Relaxed structures: SrGa2B2O7

One point defect at a time was put into SrGa2B2O7: O vacancy (site 1 of 4); Ga vacancy; Ga interstitial. The perfect cell has 48 atoms. Its lattice was held, and the atoms relaxed.

SrGa2B2O7 (Cmcm), relaxed in HSE06:
{"group": "Cmcm", "cell": {"a": 11.751, "b": 8.36, "c": 5.745}, "sites": [["B", "8g", 0.1091, 0.405, 0.75], ["Ga", "8g", 0.2089, 0.0841, 0.75], ["O", "4c", 0, 0.3404, 0.75], ["O", "8e", 0.1305, 0, 0], ["O", "8g", 0.1312, 0.4346, 0.25], ["O", "8g", 0.198, 0.3035, 0.75], ["Sr", "4c", 0, 0.1829, 0.25]]}

SrGa2B2O7 (Cmcm), relaxed in PBEsol:
{"group": "Cmcm", "cell": {"a": 11.727, "b": 8.327, "c": 5.691}, "sites": [["B", "8g", 0.1089, 0.4048, 0.75], ["Ga", "8g", 0.2097, 0.0842, 0.75], ["O", "4c", 0, 0.3366, 0.75], ["O", "8e", 0.1286, 0, 0], ["O", "8g", 0.1292, 0.4326, 0.25], ["O", "8g", 0.2005, 0.3056, 0.75], ["Sr", "4c", 0, 0.1816, 0.25]]}

SrGa2B2O7 (Cmcm), relaxed in r2SCAN:
{"group": "Cmcm", "cell": {"a": 11.712, "b": 8.372, "c": 5.702}, "sites": [["B", "8g", 0.1093, 0.4038, 0.75], ["Ga", "8g", 0.2092, 0.0843, 0.75], ["O", "4c", 0, 0.3375, 0.75], ["O", "8e", 0.1298, 0, 0], ["O", "8g", 0.1303, 0.4353, 0.25], ["O", "8g", 0.1996, 0.3035, 0.75], ["Sr", "4c", 0, 0.1836, 0.25]]}

SrGa2B2O7 (Cmcm), relaxed in r2SCAN+D3(BJ)-ATM:
{"group": "Cmcm", "cell": {"a": 11.686, "b": 8.356, "c": 5.678}, "sites": [["B", "8g", 0.1093, 0.4039, 0.75], ["Ga", "8g", 0.2094, 0.0846, 0.75], ["O", "4c", 0, 0.3367, 0.75], ["O", "8e", 0.1295, 0, 0], ["O", "8g", 0.1298, 0.4349, 0.25], ["O", "8g", 0.2, 0.304, 0.75], ["Sr", "4c", 0, 0.1834, 0.25]]}

A neutral O vacancy (site 1 of 4) in SrGa2B2O7 (Cmcm), 48-atom cell, relaxed in HSE06:
{"group": "Imm2", "cell": {"a": 11.489, "b": 11.751, "c": 8.36}, "sites": [["B", "4d", 0, 0.0765, 0.7963], ["B", "4d", 0, 0.3879, 0.2878], ["B", "8e", 0.2433, 0.3911, 0.469], ["Ga", "4d", 0, 0.1989, 0.4621], ["Ga", "4d", 0, 0.2856, 0.9596], ["Ga", "8e", 0.2492, 0.2105, 0.2884], ["O", "2b", 0, 0.5, 0.2332], ["O", "4c", 0.238, 0.5, 0.5344], ["O", "4d", 0, 0.1269, 0.9459], ["O", "4d", 0, 0.1464, 0.6685], ["O", "4d", 0, 0.3037, 0.1786], ["O", "4d", 0, 0.3591, 0.4476], ["O", "8e", 0.1225, 0.3647, 0.8692], ["O", "8e", 0.1269, 0.1283, 0.3705], ["O", "8e", 0.244, 0.37, 0.3085], ["O", "8e", 0.248, 0.3013, 0.5691], ["Sr", "2a", 0, 0, 0.1917], ["Sr", "2b", 0, 0.5, 0.6917], ["Sr", "4c", 0.247, 0.5, 0.0559]]}

A neutral O vacancy (site 1 of 4) in SrGa2B2O7 (Cmcm), 48-atom cell, relaxed in PBEsol:
{"group": "Imm2", "cell": {"a": 11.382, "b": 11.727, "c": 8.327}, "sites": [["B", "4d", 0, 0.0767, 0.7957], ["B", "4d", 0, 0.388, 0.2868], ["B", "8e", 0.2429, 0.3913, 0.4691], ["Ga", "4d", 0, 0.2001, 0.4622], ["Ga", "4d", 0, 0.2841, 0.9587], ["Ga", "8e", 0.249, 0.2115, 0.2883], ["O", "2b", 0, 0.5, 0.2279], ["O", "4c", 0.2374, 0.5, 0.5381], ["O", "4d", 0, 0.1243, 0.9487], ["O", "4d", 0, 0.152, 0.6722], ["O", "4d", 0, 0.3008, 0.18], ["O", "4d", 0, 0.3614, 0.4491], ["O", "8e", 0.1224, 0.3664, 0.8686], ["O", "8e", 0.1271, 0.1264, 0.3713], ["O", "8e", 0.2432, 0.3721, 0.3064], ["O", "8e", 0.2484, 0.2989, 0.567], ["Sr", "2a", 0, 0, 0.1943], ["Sr", "2b", 0, 0.5, 0.6922], ["Sr", "4c", 0.2449, 0.5, 0.0541]]}

A neutral O vacancy (site 1 of 4) in SrGa2B2O7 (Cmcm), 48-atom cell, relaxed in r2SCAN:
{"group": "Imm2", "cell": {"a": 11.405, "b": 11.712, "c": 8.372}, "sites": [["B", "4d", 0, 0.0767, 0.7953], ["B", "4d", 0, 0.3877, 0.2863], ["B", "8e", 0.2437, 0.3909, 0.4701], ["Ga", "4d", 0, 0.1994, 0.4623], ["Ga", "4d", 0, 0.2852, 0.9591], ["Ga", "8e", 0.2491, 0.211, 0.2881], ["O", "2b", 0, 0.5, 0.2296], ["O", "4c", 0.2386, 0.5, 0.5373], ["O", "4d", 0, 0.126, 0.946], ["O", "4d", 0, 0.1489, 0.6694], ["O", "4d", 0, 0.3021, 0.1783], ["O", "4d", 0, 0.3603, 0.4468], ["O", "8e", 0.1225, 0.3654, 0.8686], ["O", "8e", 0.1269, 0.1277, 0.3707], ["O", "8e", 0.244, 0.371, 0.3091], ["O", "8e", 0.2482, 0.2997, 0.569], ["Sr", "2a", 0, 0, 0.1918], ["Sr", "2b", 0, 0.5, 0.6906], ["Sr", "4c", 0.2462, 0.5, 0.0562]]}

A neutral O vacancy (site 1 of 4) in SrGa2B2O7 (Cmcm), 48-atom cell, relaxed in r2SCAN+D3(BJ)-ATM:
{"group": "Imm2", "cell": {"a": 11.357, "b": 11.686, "c": 8.356}, "sites": [["B", "4d", 0, 0.0768, 0.7953], ["B", "4d", 0, 0.3877, 0.2862], ["B", "8e", 0.2438, 0.3909, 0.4701], ["Ga", "4d", 0, 0.1997, 0.4627], ["Ga", "4d", 0, 0.2849, 0.9593], ["Ga", "8e", 0.249, 0.2112, 0.2878], ["O", "2b", 0, 0.5, 0.2284], ["O", "4c", 0.239, 0.5, 0.5381], ["O", "4d", 0, 0.1255, 0.9466], ["O", "4d", 0, 0.1501, 0.6703], ["O", "4d", 0, 0.3016, 0.1787], ["O", "4d", 0, 0.3608, 0.4471], ["O", "8e", 0.1225, 0.3656, 0.8684], ["O", "8e", 0.127, 0.1275, 0.3709], ["O", "8e", 0.2439, 0.3715, 0.3087], ["O", "8e", 0.2484, 0.2992, 0.5684], ["Sr", "2a", 0, 0, 0.1928], ["Sr", "2b", 0, 0.5, 0.6906], ["Sr", "4c", 0.2454, 0.5, 0.0556]]}

A neutral Ga vacancy in SrGa2B2O7 (Cmcm), 48-atom cell, spin-polarized, relaxed in HSE06:
47
Lattice="0 -8.3596 0 -5.8754 4.1798 -5.7445 5.8754 4.1798 -5.7445" pbc="T T T"
Sr -0.051 1.561 -10.053
B 1.253 4.928 -10.053
B -1.286 4.987 -10.053
O 0.01 5.501 -10.053
O -1.512 0.012 -8.599
O 1.362 0.127 -8.497
O -3.535 -1.624 -7.221
O 3.538 -1.637 -7.181
O -4.344 0.549 -7.181
O 4.346 0.542 -7.181
Ga -2.462 0.709 -7.171
O -2.337 2.542 -7.18
O 0.002 2.834 -7.156
O -1.529 4.721 -7.181
O 1.531 4.729 -7.18
Ga -3.374 4.912 -7.242
Ga 3.413 4.889 -7.19
Sr -0.026 -1.581 -7.07
Ga 2.501 0.732 -7.119
O 2.34 2.556 -7.141
B -1.283 3.373 -7.134
B 1.278 3.387 -7.148
O -4.513 -4.053 -5.864
O 4.363 4.191 -5.763
O -1.573 -0.017 -5.727
O 1.534 0.004 -5.743
O -1.287 -4.805 -4.308
Ga 3.437 -4.849 -4.308
O 1.573 -4.692 -4.308
B -1.243 -3.505 -4.308
B 1.291 -3.353 -4.308
O 0.024 -2.785 -4.308
O -2.332 -2.659 -4.308
O 2.362 -2.523 -4.308
Ga -2.404 -0.856 -4.308
Ga 2.448 -0.699 -4.308
O -4.29 -0.56 -4.308
O 4.327 -0.528 -4.308
O -3.586 1.643 -4.308
Sr -0.049 1.585 -4.308
O 3.563 1.671 -4.308
O -1.573 -0.017 -2.89
O 1.534 0.004 -2.874
O 0.002 -5.525 -1.46
B -1.283 -4.987 -1.483
B 1.278 -4.973 -1.469
Sr -0.026 -1.581 -1.546

A neutral Ga vacancy in SrGa2B2O7 (Cmcm), 48-atom cell, spin-polarized, relaxed in PBEsol:
47
Lattice="0 -8.327 0 -5.8637 4.1635 -5.6909 5.8637 4.1635 -5.6909" pbc="T T T"
Sr 0.033 1.486 -9.959
B -1.268 4.97 -9.959
B 1.276 4.988 -9.959
O 0.006 5.551 -9.959
O -1.521 -0.002 -8.525
O 1.358 0.061 -8.467
O -3.51 -1.629 -7.118
O 3.505 -1.612 -7.089
Sr -0.005 -1.543 -7.122
O -4.355 0.548 -7.125
O 4.354 0.556 -7.132
Ga -2.471 0.714 -7.103
Ga 2.476 0.684 -7.137
O 2.353 2.534 -7.109
O -2.359 2.552 -7.138
O -0.002 2.791 -7.08
B -1.277 3.363 -7.092
B 1.276 3.357 -7.093
O -1.51 4.72 -7.095
O 1.509 4.712 -7.102
Ga -3.388 4.847 -7.09
Ga 3.393 4.878 -7.124
O -4.506 -4.102 -5.76
O -1.522 -0.006 -5.686
O 1.522 -0.001 -5.69
O 4.343 4.162 -5.702
Ga 3.399 -4.854 -4.268
O -1.297 -4.725 -4.268
O 1.505 -4.707 -4.268
B -1.28 -3.373 -4.268
B 1.275 -3.351 -4.268
O 0.003 -2.761 -4.268
O -2.378 -2.592 -4.268
O 2.36 -2.539 -4.268
Ga -2.442 -0.755 -4.268
Ga 2.484 -0.698 -4.268
O -4.324 -0.529 -4.268
O 4.369 -0.547 -4.268
Sr 0.002 1.487 -4.268
O -3.492 1.621 -4.268
O 3.518 1.629 -4.268
O -1.522 -0.006 -2.851
O 1.522 -0.001 -2.846
O -0.002 -5.536 -1.457
B -1.277 -4.964 -1.444
B 1.276 -4.97 -1.443
Sr -0.005 -1.543 -1.415

A neutral Ga vacancy in SrGa2B2O7 (Cmcm), 48-atom cell, spin-polarized, relaxed in r2SCAN:
47
Lattice="0 -8.3718 0 -5.8561 4.1859 -5.7023 5.8561 4.1859 -5.7023" pbc="T T T"
Sr 0.004 1.543 -9.979
B -1.277 5.01 -9.979
B 1.267 4.996 -9.979
O 0.011 5.562 -9.979
O -1.512 0.01 -8.542
O 1.382 0.078 -8.474
O -2.343 2.548 -7.152
O -3.507 -1.644 -7.142
Sr -0.011 -1.577 -7.087
O 3.514 -1.637 -7.104
O -4.334 0.534 -7.133
O 4.347 0.537 -7.136
Ga -2.455 0.716 -7.118
Ga 2.488 0.709 -7.113
O 2.349 2.542 -7.114
O 0.005 2.813 -7.099
B -1.276 3.37 -7.101
B 1.284 3.372 -7.105
O -1.51 4.723 -7.12
O 1.522 4.72 -7.123
Ga -3.368 4.895 -7.143
Ga 3.401 4.902 -7.138
O -4.474 -4.108 -5.782
O 4.344 -4.176 -5.714
O -1.538 -0.011 -5.693
O 1.527 0.008 -5.705
Ga 3.409 -4.864 -4.277
O -1.357 -4.772 -4.277
O 1.53 -4.707 -4.277
B -1.298 -3.443 -4.277
B 1.265 -3.361 -4.277
O -0.013 -2.795 -4.277
O -2.375 -2.614 -4.277
O 2.332 -2.527 -4.277
Ga -2.417 -0.796 -4.277
Ga 2.455 -0.698 -4.277
O -4.299 -0.525 -4.277
O 4.337 -0.521 -4.277
O -3.497 1.622 -4.277
Sr -0.031 1.553 -4.277
O 3.53 1.669 -4.277
O -1.538 -0.011 -2.86
O 1.527 0.008 -2.849
O 0.005 -5.559 -1.454
B -1.276 -5.002 -1.453
Sr -0.011 -1.577 -1.466
B 1.284 -4.999 -1.449

A neutral Ga vacancy in SrGa2B2O7 (Cmcm), 48-atom cell, spin-polarized, relaxed in r2SCAN+D3(BJ)-ATM:
47
Lattice="0 -8.3558 0 -5.8428 4.1779 -5.6783 5.8428 4.1779 -5.6783" pbc="T T T"
Sr 0.005 1.543 -9.937
B -1.275 5.002 -9.937
B 1.265 4.998 -9.937
O 0.008 5.563 -9.937
O -1.506 0.011 -8.506
O 1.384 0.07 -8.452
O -3.492 -1.64 -7.105
Sr -0.01 -1.57 -7.063
O 3.501 -1.629 -7.071
O -4.328 0.534 -7.103
O 4.345 0.538 -7.107
Ga -2.451 0.718 -7.087
Ga 2.487 0.704 -7.092
O -2.342 2.549 -7.125
O 2.35 2.538 -7.091
O 0.006 2.799 -7.075
B -1.271 3.363 -7.073
B 1.282 3.363 -7.079
O -1.498 4.716 -7.088
O 1.515 4.712 -7.093
Ga -3.356 4.882 -7.103
Ga 3.392 4.896 -7.109
O 4.337 -4.167 -5.69
O -4.459 -4.108 -5.744
O -1.53 -0.009 -5.669
O 1.522 0.009 -5.685
Ga 3.398 -4.856 -4.259
O -1.361 -4.769 -4.259
O 1.52 -4.702 -4.259
B -1.304 -3.44 -4.259
B 1.256 -3.356 -4.259
O -0.021 -2.79 -4.259
O -2.382 -2.614 -4.259
O 2.325 -2.525 -4.259
Ga -2.413 -0.796 -4.259
Ga 2.451 -0.697 -4.259
O -4.292 -0.516 -4.259
O 4.331 -0.521 -4.259
Sr -0.025 1.545 -4.259
O -3.485 1.629 -4.259
O 3.514 1.662 -4.259
O -1.53 -0.009 -2.849
O 1.522 0.009 -2.832
Sr -0.01 -1.57 -1.454
O 0.006 -5.557 -1.443
B -1.271 -4.993 -1.445
B 1.282 -4.992 -1.438

A neutral Ga interstitial in SrGa2B2O7 (Cmcm), 48-atom cell, spin-polarized, relaxed in HSE06:
49
Lattice="0 -8.3596 0 -5.8754 4.1798 -5.7445 5.8754 4.1798 -5.7445" pbc="T T T"
B -1.291 4.989 -9.956
B 1.261 4.991 -9.964
O -0.015 5.527 -9.802
Sr -0.015 1.944 -8.983
O -1.545 -0.018 -8.613
O 1.516 -0.02 -8.619
O -3.624 -1.64 -7.29
O 3.59 -1.634 -7.299
O -4.326 0.576 -7.257
O 4.3 0.578 -7.257
O -2.16 2.484 -7.308
O 2.136 2.482 -7.319
Ga -3.496 4.881 -7.318
Ga 3.485 4.882 -7.308
Sr -0.009 -1.575 -7.212
Ga -2.481 0.672 -7.178
Ga 2.454 0.671 -7.185
O -1.627 4.76 -7.09
O 1.611 4.759 -7.088
B -1.306 3.452 -6.937
B 1.288 3.453 -6.941
O -0.009 3.032 -6.63
O -4.261 3.87 -5.933
O 4.232 3.853 -5.925
O -1.551 -0.045 -5.789
O 1.525 -0.041 -5.791
O -1.596 -4.756 -4.383
O 1.568 -4.755 -4.375
B -1.313 -3.424 -4.397
B 1.285 -3.424 -4.395
O -0.014 -2.897 -4.388
O -2.362 -2.581 -4.384
O 2.333 -2.579 -4.383
Ga -2.531 -0.757 -4.405
Ga 2.501 -0.755 -4.406
Ga -3.478 -4.889 -4.323
Ga 3.449 -4.894 -4.314
O -4.379 -0.526 -4.301
O 4.35 -0.528 -4.301
Sr -0.015 1.507 -4.287
O -3.56 1.638 -4.256
O 3.527 1.633 -4.232
O -1.581 -0.081 -3.001
O 1.553 -0.08 -2.999
O -0.015 -5.319 -2.071
Sr -0.014 -1.636 -1.773
B -1.281 -4.925 -1.695
B 1.252 -4.927 -1.693
Ga -0.016 -7.345 -0.182

A neutral Ga interstitial in SrGa2B2O7 (Cmcm), 48-atom cell, spin-polarized, relaxed in PBEsol:
49
Lattice="0 -8.327 0 -5.8637 4.1635 -5.6909 5.8637 4.1635 -5.6909" pbc="T T T"
B -1.286 4.969 -9.87
B 1.258 4.97 -9.875
O -0.014 5.535 -9.722
Sr -0.014 1.937 -8.884
O -1.513 -0.015 -8.537
O 1.485 -0.017 -8.54
O 2.16 2.491 -7.256
O -3.581 -1.609 -7.22
O 3.55 -1.605 -7.225
O -2.186 2.493 -7.249
Ga -3.484 4.868 -7.248
Ga 3.466 4.868 -7.242
Sr -0.012 -1.56 -7.147
Ga -2.481 0.67 -7.11
Ga 2.455 0.669 -7.115
O -1.606 4.763 -7.008
O 1.586 4.762 -7.007
B 1.285 3.44 -6.853
B -1.308 3.441 -6.849
O -0.011 2.989 -6.55
O -4.278 3.839 -5.879
O 4.249 3.828 -5.874
O -1.519 -0.045 -5.733
O 1.493 -0.042 -5.734
B -1.309 -3.412 -4.362
B 1.282 -3.412 -4.361
O -0.014 -2.858 -4.354
Ga -2.535 -0.759 -4.365
Ga 2.507 -0.758 -4.366
Ga -3.462 -4.873 -4.277
Ga 3.433 -4.876 -4.271
O -1.569 -4.759 -4.346
O 1.542 -4.759 -4.341
O -2.389 -2.595 -4.345
O 2.361 -2.593 -4.346
O -4.394 -0.542 -4.278
O 4.367 -0.543 -4.278
Sr -0.015 1.481 -4.258
O -3.522 1.611 -4.205
O 3.492 1.608 -4.187
O -1.553 -0.084 -2.972
O 1.525 -0.084 -2.972
O -0.014 -5.331 -2.046
B -1.28 -4.902 -1.684
B 1.252 -4.903 -1.683
Sr -0.014 -1.623 -1.747
O -1.553 -3.566 -1.506
O 1.526 -3.568 -1.506
Ga -0.016 -7.289 -0.185

A neutral Ga interstitial in SrGa2B2O7 (Cmcm), 48-atom cell, spin-polarized, relaxed in r2SCAN:
49
Lattice="0 -8.3718 0 -5.8561 4.1859 -5.7023 5.8561 4.1859 -5.7023" pbc="T T T"
B -1.289 5.002 -9.897
B 1.26 5.004 -9.907
O -0.014 5.559 -9.759
Sr -0.014 1.948 -8.918
O 1.501 -0.023 -8.556
O -1.53 -0.019 -8.549
O -2.166 2.492 -7.26
O 2.14 2.489 -7.274
Ga -3.492 4.895 -7.26
O -3.593 -1.635 -7.236
Sr -0.01 -1.582 -7.155
O 3.56 -1.629 -7.243
O -4.316 0.579 -7.193
O 4.29 0.581 -7.196
Ga 3.481 4.897 -7.248
Ga -2.471 0.679 -7.121
Ga 2.444 0.677 -7.13
O -1.621 4.769 -7.036
O 1.605 4.769 -7.034
B -1.307 3.458 -6.88
B 1.288 3.458 -6.887
O -0.009 3.031 -6.568
O 4.227 3.838 -5.879
O -4.258 3.86 -5.889
O -1.531 -0.044 -5.743
O 1.506 -0.037 -5.745
B -1.313 -3.421 -4.366
B 1.286 -3.422 -4.364
O -0.014 -2.883 -4.362
O -2.373 -2.586 -4.353
O 2.345 -2.585 -4.355
Ga -2.528 -0.76 -4.372
Ga 2.499 -0.758 -4.376
Ga -3.464 -4.906 -4.286
Ga 3.434 -4.911 -4.274
O -1.583 -4.759 -4.347
O 1.555 -4.76 -4.337
O -4.377 -0.524 -4.287
O 4.349 -0.526 -4.285
Sr -0.015 1.509 -4.257
O -3.526 1.632 -4.226
O 3.495 1.628 -4.196
O -1.57 -0.085 -2.976
O 1.541 -0.087 -2.976
O -0.015 -5.334 -2.051
Sr -0.014 -1.65 -1.759
B -1.281 -4.933 -1.676
B 1.252 -4.935 -1.674
Ga -0.019 -7.375 -0.178

A neutral Ga interstitial in SrGa2B2O7 (Cmcm), 48-atom cell, spin-polarized, relaxed in r2SCAN+D3(BJ)-ATM:
49
Lattice="0 -8.3558 0 -5.8428 4.1779 -5.6783 5.8428 4.1779 -5.6783" pbc="T T T"
B -1.285 4.993 -9.861
B 1.258 4.994 -9.871
O -0.013 5.556 -9.728
Sr -0.013 1.944 -8.879
O -1.522 -0.018 -8.514
O 1.494 -0.023 -8.52
O -3.578 -1.627 -7.206
O 3.546 -1.623 -7.207
O -4.31 0.583 -7.16
O 4.284 0.584 -7.161
O -2.166 2.493 -7.233
O 2.139 2.49 -7.247
Ga -3.482 4.888 -7.228
Ga 3.469 4.889 -7.217
Sr -0.012 -1.577 -7.125
Ga -2.466 0.681 -7.091
Ga 2.439 0.678 -7.099
O -1.612 4.765 -7.003
O 1.595 4.764 -7.003
B 1.284 3.452 -6.853
B -1.304 3.453 -6.846
O -0.01 3.02 -6.534
O -4.251 3.85 -5.864
O 4.219 3.829 -5.855
O -1.523 -0.043 -5.718
O 1.498 -0.037 -5.72
Ga -2.525 -0.761 -4.356
Ga 2.497 -0.76 -4.359
Ga -3.454 -4.899 -4.266
Ga 3.424 -4.903 -4.254
O -1.575 -4.754 -4.33
O 1.546 -4.755 -4.32
B -1.31 -3.416 -4.349
B 1.283 -3.416 -4.348
O -0.014 -2.872 -4.346
O -2.374 -2.587 -4.334
O 2.346 -2.586 -4.339
O -4.373 -0.526 -4.277
O 4.346 -0.527 -4.275
Sr -0.015 1.5 -4.237
O -3.51 1.624 -4.207
O 3.482 1.621 -4.175
O -1.565 -0.087 -2.963
O 1.537 -0.09 -2.964
O -0.014 -5.326 -2.04
B -1.278 -4.923 -1.665
B 1.249 -4.924 -1.665
Sr -0.014 -1.646 -1.749
Ga -0.02 -7.36 -0.179
